Relaxed structures: Sr3As2O8

One point defect at a time was put into Sr3As2O8: O vacancy (2-fold site); O vacancy (3-fold site). The perfect cell has 52 atoms. Its lattice was held, and the atoms relaxed.

A neutral O vacancy (2-fold site) in Sr3As2O8 (R-3m), 52-atom cell, relaxed in r2SCAN:
{"group": "R3m", "cell": {"a": 11.176, "c": 20.067}, "sites": [["As", "3a", 0, 0, 0.4063], ["As", "3a", 0, 0, 0.6068], ["As", "9b", 0.0004, 0.5002, 0.5929], ["As", "9b", 0.0008, 0.5004, 0.4062], ["O", "3a", 0, 0, 0.3224], ["O", "9b", 0.0824, 0.1649, 0.4338], ["O", "9b", 0.0838, 0.1677, 0.8994], ["O", "9b", 0.163, 0.0815, 0.5679], ["O", "9b", 0.1672, 0.3345, 0.656], ["O", "9b", 0.1688, 0.3376, 0.0099], ["O", "9b", 0.1693, 0.0847, 0.1011], ["O", "18c", 0.0005, 0.2471, 0.7665], ["O", "18c", 0.0846, 0.4155, 0.8975], ["Sr", "3a", 0, 0, 0.202], ["Sr", "3a", 0, 0, 0.8005], ["Sr", "3a", 0, 0, 0.9999], ["Sr", "9b", 0.0087, 0.5044, 0.998], ["Sr", "9b", 0.0121, 0.5061, 0.2043], ["Sr", "9b", 0.1678, 0.3355, 0.1304]]}

A neutral O vacancy (2-fold site) in Sr3As2O8 (R-3m), 52-atom cell, relaxed in PBE:
{"group": "R3m", "cell": {"a": 11.342, "c": 20.22}, "sites": [["As", "3a", 0, 0, 0.4059], ["As", "3a", 0, 0, 0.6066], ["As", "9b", 0.0002, 0.5001, 0.5931], ["As", "9b", 0.0018, 0.5009, 0.406], ["O", "3a", 0, 0, 0.3217], ["O", "9b", 0.001, 0.5005, 0.3222], ["O", "9b", 0.0824, 0.1649, 0.4333], ["O", "9b", 0.0838, 0.1676, 0.9002], ["O", "9b", 0.1635, 0.0818, 0.5678], ["O", "9b", 0.169, 0.3381, 0.0105], ["O", "9b", 0.1697, 0.0849, 0.1004], ["O", "18c", 0.0002, 0.2465, 0.7664], ["O", "18c", 0.0846, 0.4157, 0.8978], ["Sr", "3a", 0, 0, 0.2023], ["Sr", "3a", 0, 0, 0.8023], ["Sr", "3a", 0, 0, 0], ["Sr", "9b", 0.0086, 0.5043, 0.998], ["Sr", "9b", 0.0149, 0.5074, 0.2049], ["Sr", "9b", 0.1674, 0.3348, 0.1298]]}

A neutral O vacancy (3-fold site) in Sr3As2O8 (R-3m), 52-atom cell, relaxed in r2SCAN:
51
Lattice="5.588 3.2263 -6.6889 -5.588 3.2263 -6.6889 0 6.4525 6.6889" pbc="T T T"
O 1.318 5.601 -11.324
O -0.078 8.02 -11.324
Sr 0.08 6.499 -9.232
As -2.714 4.885 -8.176
As 2.827 4.817 -8.141
As -0.003 9.719 -8.141
O 0.092 6.505 -6.89
Sr -5.384 3.344 -6.771
O -2.833 4.817 -6.503
O 2.78 4.776 -6.464
O -0.062 9.698 -6.464
As 0.007 6.457 -5.222
O -1.479 2.429 -4.701
O -0.008 4.853 -4.686
O -4.224 7.183 -4.701
O -1.389 7.245 -4.686
O 4.182 7.212 -4.676
O 2.749 9.694 -4.676
O 1.442 2.408 -4.608
O 1.375 7.246 -4.6
O -2.782 9.723 -4.608
Sr -2.763 4.858 -4.111
Sr 2.734 4.915 -4.054
Sr 0.036 9.589 -4.054
Sr 0.014 3.213 -2.633
Sr -2.798 8.084 -2.633
Sr 2.862 8.105 -2.562
O -1.431 5.626 -2.093
O -2.811 3.187 -2.013
O 2.923 3.259 -2.036
O 1.315 5.598 -2.006
O -4.233 5.65 -2.013
O 4.182 5.747 -2.037
O -0.083 8.019 -2.006
O 1.48 10.427 -2.037
O -1.304 10.58 -2.036
As -0.066 6.414 -1.474
O -0.057 3.071 -0.22
O 2.542 7.92 -0.189
O -2.957 8.094 -0.22
Sr -2.777 4.849 0.005
Sr 2.812 5.024 0.026
Sr 0.169 9.602 0.026
O -0.19 6.343 0.197
As -0.037 3.167 1.457
As -2.864 8.063 1.457
As 2.948 8.154 1.49
Sr 0.111 6.517 2.559
O 1.496 7.316 4.612
O 0.037 4.862 4.664
O -1.359 7.279 4.664

A neutral O vacancy (3-fold site) in Sr3As2O8 (R-3m), 52-atom cell, relaxed in PBE:
51
Lattice="5.6711 3.2742 -6.7401 -5.6711 3.2742 -6.7401 0 6.5484 6.7401" pbc="T T T"
O 1.321 5.688 -11.404
O -0.085 8.123 -11.404
Sr 0.116 6.615 -9.29
As -2.728 4.974 -8.257
As 2.879 4.875 -8.185
As -0.009 9.878 -8.185
O 0.116 6.616 -6.946
Sr -5.416 3.422 -6.834
O -2.848 4.904 -6.564
O 2.817 4.799 -6.49
O -0.106 9.863 -6.49
As 0.019 6.56 -5.261
O 1.41 2.41 -4.651
O -1.521 2.484 -4.747
O -0.001 4.93 -4.731
O -4.28 7.264 -4.747
O 4.241 7.298 -4.728
O -1.402 7.357 -4.731
O -2.879 9.838 -4.651
O 2.77 9.846 -4.728
O 1.404 7.359 -4.623
Sr -2.772 4.948 -4.171
Sr 2.786 5.018 -4.082
Sr 0.068 9.726 -4.082
Sr 0.018 3.264 -2.648
Sr -2.836 8.206 -2.648
Sr 2.954 8.254 -2.56
O 2.996 3.321 -2.074
O -1.468 5.701 -2.123
O -1.297 10.757 -2.074
O -2.854 3.225 -1.997
O -4.305 5.739 -1.997
O 1.31 5.652 -2.003
O 4.232 5.865 -2.045
O -0.121 8.131 -2.003
O 1.524 10.555 -2.045
As -0.087 6.498 -1.483
O -0.051 3.069 -0.231
O 2.529 8.008 -0.204
O -3.039 8.244 -0.231
Sr -2.797 4.933 0.008
Sr 2.868 5.109 0.023
Sr 0.187 9.752 0.023
O -0.254 6.402 0.204
As -0.035 3.194 1.464
As -2.922 8.196 1.464
As 2.95 8.252 1.493
Sr 0.15 6.635 2.554
O 1.541 7.438 4.644
O 0.038 4.947 4.709
O -1.368 7.382 4.709
